Relaxed structures: HfTi3Si2Ge2

Biaxial strain was applied to HfTi3Si2Ge2 in the (001) plane. Positive strain is tensile. Indices refer to the conventional cell of the ordered crystal (Pm). The atoms and the rest of the lattice relaxed, so that the only stress is the imposed one.

HfTi3Si2Ge2 (Pm), relaxed in r2SCAN (VASP):
{"group": "Pm", "cell": {"a": 5.106, "b": 3.715, "c": 6.716, "beta": 90.55}, "sites": [["Ge", "1a", 0.3665, 0, 0.6982], ["Ge", "1b", 0.036, 0.5, 0.7884], ["Hf", "1a", 0.0723, 0, 0.0805], ["Si", "1a", 0.5591, 0, 0.2114], ["Si", "1b", 0.8351, 0.5, 0.3011], ["Ti", "1a", 0.8356, 0, 0.5626], ["Ti", "1b", 0.3244, 0.5, 0.4187], ["Ti", "1b", 0.5651, 0.5, 0.939]]}

HfTi3Si2Ge2 (Pm), relaxed in PBEsol (VASP):
{"group": "Pm", "cell": {"a": 5.079, "b": 3.703, "c": 6.655, "beta": 90.59}, "sites": [["Ge", "1a", 0.3669, 0, 0.6984], ["Ge", "1b", 0.0357, 0.5, 0.7875], ["Hf", "1a", 0.0711, 0, 0.0797], ["Si", "1a", 0.5575, 0, 0.2116], ["Si", "1b", 0.8369, 0.5, 0.3019], ["Ti", "1a", 0.8357, 0, 0.5634], ["Ti", "1b", 0.3253, 0.5, 0.4193], ["Ti", "1b", 0.565, 0.5, 0.9382]]}

HfTi3Si2Ge2 (Pm), -0.75% biaxial strain in the (001) plane, relaxed in r2SCAN (VASP):
{"group": "Pm", "cell": {"a": 5.068, "b": 3.687, "c": 6.761, "beta": 90.53}, "sites": [["Ge", "1a", 0.3669, 0, 0.6987], ["Ge", "1b", 0.0354, 0.5, 0.788], ["Hf", "1a", 0.0722, 0, 0.0795], ["Si", "1a", 0.5585, 0, 0.2119], ["Si", "1b", 0.8358, 0.5, 0.301], ["Ti", "1a", 0.8357, 0, 0.5613], ["Ti", "1b", 0.3242, 0.5, 0.4194], ["Ti", "1b", 0.5652, 0.5, 0.9403]]}

HfTi3Si2Ge2 (Pm), -0.75% biaxial strain in the (001) plane, relaxed in PBEsol (VASP):
{"group": "Pm", "cell": {"a": 5.041, "b": 3.675, "c": 6.702, "beta": 90.56}, "sites": [["Ge", "1a", 0.3676, 0, 0.6989], ["Ge", "1b", 0.0349, 0.5, 0.7871], ["Hf", "1a", 0.071, 0, 0.0785], ["Si", "1a", 0.5569, 0, 0.2121], ["Si", "1b", 0.8377, 0.5, 0.3017], ["Ti", "1a", 0.8359, 0, 0.562], ["Ti", "1b", 0.3252, 0.5, 0.4202], ["Ti", "1b", 0.5649, 0.5, 0.9396]]}

HfTi3Si2Ge2 (Pm), -1.5% biaxial strain in the (001) plane, relaxed in r2SCAN (VASP):
{"group": "Pm", "cell": {"a": 5.03, "b": 3.659, "c": 6.809, "beta": 90.5}, "sites": [["Ge", "1a", 0.3675, 0, 0.6992], ["Ge", "1b", 0.0347, 0.5, 0.7875], ["Hf", "1a", 0.0722, 0, 0.0784], ["Si", "1a", 0.5577, 0, 0.2124], ["Si", "1b", 0.8367, 0.5, 0.3008], ["Ti", "1a", 0.8359, 0, 0.5598], ["Ti", "1b", 0.3241, 0.5, 0.4203], ["Ti", "1b", 0.5651, 0.5, 0.9417]]}

HfTi3Si2Ge2 (Pm), -1.5% biaxial strain in the (001) plane, relaxed in PBEsol (VASP):
{"group": "Pm", "cell": {"a": 5.003, "b": 3.647, "c": 6.751, "beta": 90.54}, "sites": [["Ge", "1a", 0.3684, 0, 0.6995], ["Ge", "1b", 0.034, 0.5, 0.7865], ["Hf", "1a", 0.0709, 0, 0.0773], ["Si", "1a", 0.5561, 0, 0.2127], ["Si", "1b", 0.8386, 0.5, 0.3014], ["Ti", "1a", 0.8362, 0, 0.5603], ["Ti", "1b", 0.3251, 0.5, 0.4211], ["Ti", "1b", 0.5648, 0.5, 0.9412]]}

HfTi3Si2Ge2 (Pm), -2.25% biaxial strain in the (001) plane, relaxed in r2SCAN (VASP):
{"group": "Pm", "cell": {"a": 4.991, "b": 3.631, "c": 6.86, "beta": 90.47}, "sites": [["Ge", "1a", 0.3682, 0, 0.6999], ["Ge", "1b", 0.0338, 0.5, 0.7869], ["Hf", "1a", 0.0721, 0, 0.0771], ["Si", "1a", 0.5569, 0, 0.2129], ["Si", "1b", 0.8377, 0.5, 0.3005], ["Ti", "1a", 0.8362, 0, 0.5582], ["Ti", "1b", 0.3241, 0.5, 0.4212], ["Ti", "1b", 0.565, 0.5, 0.9433]]}

HfTi3Si2Ge2 (Pm), -2.25% biaxial strain in the (001) plane, relaxed in PBEsol (VASP):
{"group": "Pm", "cell": {"a": 4.965, "b": 3.619, "c": 6.803, "beta": 90.51}, "sites": [["Ge", "1a", 0.3693, 0, 0.7003], ["Ge", "1b", 0.0329, 0.5, 0.7858], ["Hf", "1a", 0.0707, 0, 0.0759], ["Si", "1a", 0.5552, 0, 0.2134], ["Si", "1b", 0.8396, 0.5, 0.301], ["Ti", "1a", 0.8366, 0, 0.5586], ["Ti", "1b", 0.3252, 0.5, 0.4222], ["Ti", "1b", 0.5645, 0.5, 0.9429]]}

HfTi3Si2Ge2 (Pm), -2.25% biaxial strain in the (001) plane, other dimensions held, relaxed in r2SCAN (VASP):
{"group": "Pm", "cell": {"a": 4.991, "b": 3.631, "c": 6.717, "beta": 90.54}, "sites": [["Ge", "1a", 0.3672, 0, 0.6993], ["Ge", "1b", 0.0354, 0.5, 0.787], ["Hf", "1a", 0.0719, 0, 0.0784], ["Si", "1a", 0.5576, 0, 0.2125], ["Si", "1b", 0.8366, 0.5, 0.3011], ["Ti", "1a", 0.8355, 0, 0.5608], ["Ti", "1b", 0.3243, 0.5, 0.4204], ["Ti", "1b", 0.5655, 0.5, 0.9406]]}

HfTi3Si2Ge2 (Pm), -2.25% biaxial strain in the (001) plane, other dimensions held, relaxed in PBEsol (VASP):
{"group": "Pm", "cell": {"a": 4.965, "b": 3.619, "c": 6.655, "beta": 90.57}, "sites": [["Ge", "1a", 0.368, 0, 0.6995], ["Ge", "1b", 0.0348, 0.5, 0.7861], ["Hf", "1a", 0.0707, 0, 0.0774], ["Si", "1a", 0.5561, 0, 0.2127], ["Si", "1b", 0.8383, 0.5, 0.3018], ["Ti", "1a", 0.8358, 0, 0.5614], ["Ti", "1b", 0.3252, 0.5, 0.4211], ["Ti", "1b", 0.5652, 0.5, 0.94]]}
